Relaxed structures: Mg2CuF8

In Mg2CuF8, a fraction x of the Mg atoms was replaced by Sr. Every composition used one cell of 11 atoms with 2 of these sites, and the atoms and the lattice relaxed.

Mg2CuF8 (C2/m), spin-polarized, relaxed in PBEsol (GPAW):
{"group": "C2/m", "cell": {"a": 8.963, "b": 6.64, "c": 4.11, "beta": 96.55}, "sites": [["Cu", "2a", 0, 0, 0], ["F", "4i", 0.0979, 0.5, 0.2809], ["F", "4i", 0.1577, 0, 0.3074], ["F", "8j", 0.1095, 0.1999, 0.8026], ["Mg", "4i", 0.127, 0.5, 0.7915]]}

Sr2CuF8 (C2/m), spin-polarized, relaxed in PBEsol (GPAW):
{"group": "C2/m", "cell": {"a": 9.935, "b": 7.483, "c": 4.658, "beta": 105.04}, "sites": [["Cu", "2a", 0, 0, 0], ["F", "4i", 0.0932, 0.5, 0.3074], ["F", "4i", 0.1199, 0, 0.3579], ["F", "8j", 0.1184, 0.1729, 0.898], ["Sr", "4i", 0.1572, 0.5, 0.8417]]}
